Relaxed structures: CsYHgF6

A uniaxial stress strained CsYHgF6 along [0001]. Positive strain is tensile. The atoms and the rest of the lattice relaxed, so that the only stress is the imposed one.

CsYHgF6 (P312), relaxed in r2SCAN (our DFT code) (doubtful: two programs disagree under PBEsol):
{"group": "P312", "cell": {"a": 6.143, "c": 6.179}, "sites": [["Cs", "1c", "1/3", "2/3", 0], ["F", "6l", 0.3174, 0.0452, 0.3067], ["Hg", "1f", "2/3", "1/3", 0.5], ["Y", "1b", 0, 0, 0.5]]}

CsYHgF6 (P312), relaxed in PBEsol (our DFT code) (doubtful: two programs disagree under PBEsol):
{"group": "P312", "cell": {"a": 6.109, "c": 6.167}, "sites": [["Cs", "1c", "1/3", "2/3", 0], ["F", "6l", 0.3167, 0.0435, 0.3061], ["Hg", "1f", "2/3", "1/3", 0.5], ["Y", "1b", 0, 0, 0.5]]}

CsYHgF6 (P312), relaxed in LDA (GPAW):
{"group": "P312", "cell": {"a": 6.034, "c": 5.814}, "sites": [["Cs", "1c", "1/3", "2/3", 0], ["F", "6l", 0.3165, 0.0438, 0.2972], ["Hg", "1f", "2/3", "1/3", 0.5], ["Y", "1b", 0, 0, 0.5]]}

CsYHgF6 (P312), -1% uniaxial strain along [0001], relaxed in r2SCAN (our DFT code):
{"group": "P312", "cell": {"a": 6.155, "c": 6.119}, "sites": [["Cs", "1c", "1/3", "2/3", 0], ["F", "6l", 0.3174, 0.0459, 0.3053], ["Hg", "1f", "2/3", "1/3", 0.5], ["Y", "1b", 0, 0, 0.5]]}

CsYHgF6 (P312), -1% uniaxial strain along [0001], relaxed in PBEsol (our DFT code):
{"group": "P312", "cell": {"a": 6.121, "c": 6.105}, "sites": [["Cs", "1c", "1/3", "2/3", 0], ["F", "6l", 0.3167, 0.0441, 0.3048], ["Hg", "1f", "2/3", "1/3", 0.5], ["Y", "1b", 0, 0, 0.5]]}

CsYHgF6 (P312), -1% uniaxial strain along [0001], relaxed in LDA (GPAW):
{"group": "P312", "cell": {"a": 6.046, "c": 5.762}, "sites": [["Cs", "1c", "1/3", "2/3", 0], ["F", "6l", 0.3166, 0.0447, 0.2959], ["Hg", "1f", "2/3", "1/3", 0.5], ["Y", "1b", 0, 0, 0.5]]}

CsYHgF6 (P312), -1% uniaxial strain along [0001], relaxed in TM (VASP):
{"group": "P312", "cell": {"a": 6.174, "c": 5.93}, "sites": [["Cs", "1c", "1/3", "2/3", 0], ["F", "6l", 0.3163, 0.0461, 0.2978], ["Hg", "1f", "2/3", "1/3", 0.5], ["Y", "1b", 0, 0, 0.5]]}

CsYHgF6 (P312), +1% uniaxial strain along [0001], relaxed in r2SCAN (our DFT code):
{"group": "P312", "cell": {"a": 6.13, "c": 6.242}, "sites": [["Cs", "1c", "1/3", "2/3", 0], ["F", "6l", 0.3173, 0.0445, 0.3081], ["Hg", "1f", "2/3", "1/3", 0.5], ["Y", "1b", 0, 0, 0.5]]}

CsYHgF6 (P312), +1% uniaxial strain along [0001], relaxed in PBEsol (our DFT code):
{"group": "P312", "cell": {"a": 6.097, "c": 6.229}, "sites": [["Cs", "1c", "1/3", "2/3", 0], ["F", "6l", 0.3166, 0.043, 0.3074], ["Hg", "1f", "2/3", "1/3", 0.5], ["Y", "1b", 0, 0, 0.5]]}

CsYHgF6 (P312), +1% uniaxial strain along [0001], relaxed in LDA (GPAW):
{"group": "P312", "cell": {"a": 6.018, "c": 5.878}, "sites": [["Cs", "1c", "1/3", "2/3", 0], ["F", "6l", 0.3165, 0.0425, 0.2989], ["Hg", "1f", "2/3", "1/3", 0.5], ["Y", "1b", 0, 0, 0.5]]}

CsYHgF6 (P312), +1% uniaxial strain along [0001], relaxed in TM (VASP):
{"group": "P312", "cell": {"a": 6.147, "c": 6.05}, "sites": [["Cs", "1c", "1/3", "2/3", 0], ["F", "6l", 0.3162, 0.044, 0.3009], ["Hg", "1f", "2/3", "1/3", 0.5], ["Y", "1b", 0, 0, 0.5]]}

CsYHgF6 (P312), +2% uniaxial strain along [0001], relaxed in r2SCAN (our DFT code) (doubtful: two programs disagree under PBEsol):
{"group": "P312", "cell": {"a": 6.118, "c": 6.304}, "sites": [["Cs", "1c", "1/3", "2/3", 0], ["F", "6l", 0.3173, 0.0438, 0.3094], ["Hg", "1f", "2/3", "1/3", 0.5], ["Y", "1b", 0, 0, 0.5]]}

CsYHgF6 (P312), +2% uniaxial strain along [0001], relaxed in PBEsol (our DFT code) (doubtful: two programs disagree under PBEsol):
{"group": "P312", "cell": {"a": 6.085, "c": 6.29}, "sites": [["Cs", "1c", "1/3", "2/3", 0], ["F", "6l", 0.3166, 0.0424, 0.3086], ["Hg", "1f", "2/3", "1/3", 0.5], ["Y", "1b", 0, 0, 0.5]]}

CsYHgF6 (P312), +2% uniaxial strain along [0001], relaxed in LDA (GPAW):
{"group": "P312", "cell": {"a": 6.004, "c": 5.937}, "sites": [["Cs", "1c", "1/3", "2/3", 0], ["F", "6l", 0.3164, 0.0414, 0.3004], ["Hg", "1f", "2/3", "1/3", 0.5], ["Y", "1b", 0, 0, 0.5]]}

CsYHgF6 (P312), +2% uniaxial strain along [0001], relaxed in TM (VASP):
{"group": "P312", "cell": {"a": 6.133, "c": 6.109}, "sites": [["Cs", "1c", "1/3", "2/3", 0], ["F", "6l", 0.3161, 0.0431, 0.3023], ["Hg", "1f", "2/3", "1/3", 0.5], ["Y", "1b", 0, 0, 0.5]]}

CsYHgF6 (P312), +2% uniaxial strain along [0001], other dimensions held, relaxed in r2SCAN (our DFT code):
{"group": "P312", "cell": {"a": 6.143, "c": 6.304}, "sites": [["Cs", "1c", "1/3", "2/3", 0], ["F", "6l", 0.3172, 0.0445, 0.3101], ["Hg", "1f", "2/3", "1/3", 0.5], ["Y", "1b", 0, 0, 0.5]]}

CsYHgF6 (P312), +2% uniaxial strain along [0001], other dimensions held, relaxed in PBEsol (our DFT code):
{"group": "P312", "cell": {"a": 6.109, "c": 6.29}, "sites": [["Cs", "1c", "1/3", "2/3", 0], ["F", "6l", 0.3165, 0.0432, 0.3093], ["Hg", "1f", "2/3", "1/3", 0.5], ["Y", "1b", 0, 0, 0.5]]}

CsYHgF6 (P312), +2% uniaxial strain along [0001], other dimensions held, relaxed in LDA (GPAW):
{"group": "P312", "cell": {"a": 6.032, "c": 5.937}, "sites": [["Cs", "1c", "1/3", "2/3", 0], ["F", "6l", 0.3164, 0.0419, 0.3014], ["Hg", "1f", "2/3", "1/3", 0.5], ["Y", "1b", 0, 0, 0.5]]}
